Crystal record: Co3Ni4Al4 (P3m1)

Co3Ni4Al4 was built from Co3Ni4Ge4 (P3m1; itself made from Ni7Ge4 by substitution) by replacing Ge by Al.

The geometry is from PBEsol (VASP, 500 eV cutoff) under symmetry constraints. Values from the machine-learned potential MACE-MPA-0 and LDA (our DFT code) follow a separate relaxation.

Computing times, on virtual CPUs of a shared Intel Xeon (Granite Rapids) server
Method | k-points | One run
PBEsol (VASP) | 10×10×4 | not given
LDA (our DFT code) | 10×10×4 | 87 s on 1 CPU
r2SCAN (our DFT code) | 10×10×4 | 2.8 min on 1 CPU
MACE-MPA-0 | n/a | under 1 s on 1 CPU
One run is the wall time to compute the 11-atom cell from scratch, at fixed geometry with those k-points, plus any analysis of its bands, orbitals and charges, which differs between methods.

The properties listed below are for a state with no moment on Co or Ni. The density of states is a broadened average over interpolated bands, and can be 20% or more from the value at the Fermi level itself.

data_Co3Ni4Al4
_symmetry_space_group_name_H-M 'P3m1'
_symmetry_Int_Tables_number 156
_cell_length_a 3.94
_cell_length_b 3.94
_cell_length_c 9.602
_cell_angle_alpha 90
_cell_angle_beta 90
_cell_angle_gamma 120
loop_
_atom_site_label
_atom_site_fract_x
_atom_site_fract_y
_atom_site_fract_z
Co1 0 0 0.8743
Co2 0.6667 0.3333 0.5436
Co3 0.3333 0.6667 0.222
Ni1 0 0 0.3739
Ni2 0 0 0.1195
Ni3 0 0 0.627
Ni4 0.3333 0.6667 0.7233
Al1 0.6667 0.3333 0.2674
Al2 0.6667 0.3333 0.7959
Al3 0.3333 0.6667 0.9808
Al4 0.3333 0.6667 0.4724

Formation energy (eV/atom): PBEsol gives −0.344, MACE-MPA-0 gives −0.330, LDA gives −0.379
Volume per atom (Å³): PBEsol gives 11.73, MACE-MPA-0 gives 12.15, LDA gives 11.36
Bulk modulus (GPa): MACE-MPA-0 gives 160
Density of states within 0.4 eV of E_F (states/eV per atom): PBEsol gives 1.03, LDA gives 0.98

It has no band gap in PBEsol, and the states at the Fermi level are mainly Co d and Ni d.

At 0 K, MACE-MPA-0 finds no imaginary vibration in a supercell of 44 atoms.